Relaxed structures: Hf5CN4

In Hf5CN4, every Hf atom was replaced by Ti, Zr or Nb. Each began in the structure of Hf5CN4, and the atoms and the lattice relaxed within its symmetry.

Hf5CN4 (R-3m), relaxed in PBEsol (SIESTA):
{"group": "R-3m", "cell": {"a": 3.204, "c": 39.123}, "sites": [["C", "3b", 0, 0, 0.5], ["Hf", "3a", 0, 0, 0], ["Hf", "6c", 0, 0, 0.1997], ["Hf", "6c", 0, 0, 0.3994], ["N", "6c", 0, 0, 0.0986], ["N", "6c", 0, 0, 0.3001]]}

Zr5CN4 (R-3m), relaxed in PBEsol (SIESTA):
{"group": "R-3m", "cell": {"a": 3.246, "c": 39.665}, "sites": [["C", "3b", 0, 0, 0.5], ["N", "6c", 0, 0, 0.0987], ["N", "6c", 0, 0, 0.3001], ["Zr", "3a", 0, 0, 0], ["Zr", "6c", 0, 0, 0.1999], ["Zr", "6c", 0, 0, 0.3993]]}

Nb5CN4 (R-3m), unstable to distortion according to a learned potential, relaxed in PBE (VASP):
{"group": "R-3m", "cell": {"a": 3.136, "c": 38.435}, "sites": [["C", "3b", 0, 0, 0.5], ["N", "6c", 0, 0, 0.0989], ["N", "6c", 0, 0, 0.301], ["Nb", "3a", 0, 0, 0], ["Nb", "6c", 0, 0, 0.1984], ["Nb", "6c", 0, 0, 0.3986]]}

Nb5CN4 (R-3m), unstable to distortion according to a learned potential, relaxed in PBEsol (SIESTA):
{"group": "R-3m", "cell": {"a": 3.114, "c": 38.22}, "sites": [["C", "3b", 0, 0, 0.5], ["N", "6c", 0, 0, 0.099], ["N", "6c", 0, 0, 0.3009], ["Nb", "3a", 0, 0, 0], ["Nb", "6c", 0, 0, 0.1987], ["Nb", "6c", 0, 0, 0.3988]]}

Nb5CN4 (R-3m), held on the lattice of Hf5CN4, relaxed in PBE (VASP):
{"group": "R-3m", "cell": {"a": 3.227, "c": 39.409}, "sites": [["C", "3b", 0, 0, 0.5], ["N", "6c", 0, 0, 0.0984], ["N", "6c", 0, 0, 0.3012], ["Nb", "3a", 0, 0, 0], ["Nb", "6c", 0, 0, 0.1975], ["Nb", "6c", 0, 0, 0.398]]}

Nb5CN4 (R-3m), held on the lattice of Hf5CN4, relaxed in PBEsol (SIESTA):
{"group": "R-3m", "cell": {"a": 3.204, "c": 39.12}, "sites": [["C", "3b", 0, 0, 0.5], ["N", "6c", 0, 0, 0.0985], ["N", "6c", 0, 0, 0.3011], ["Nb", "3a", 0, 0, 0], ["Nb", "6c", 0, 0, 0.1978], ["Nb", "6c", 0, 0, 0.3981]]}
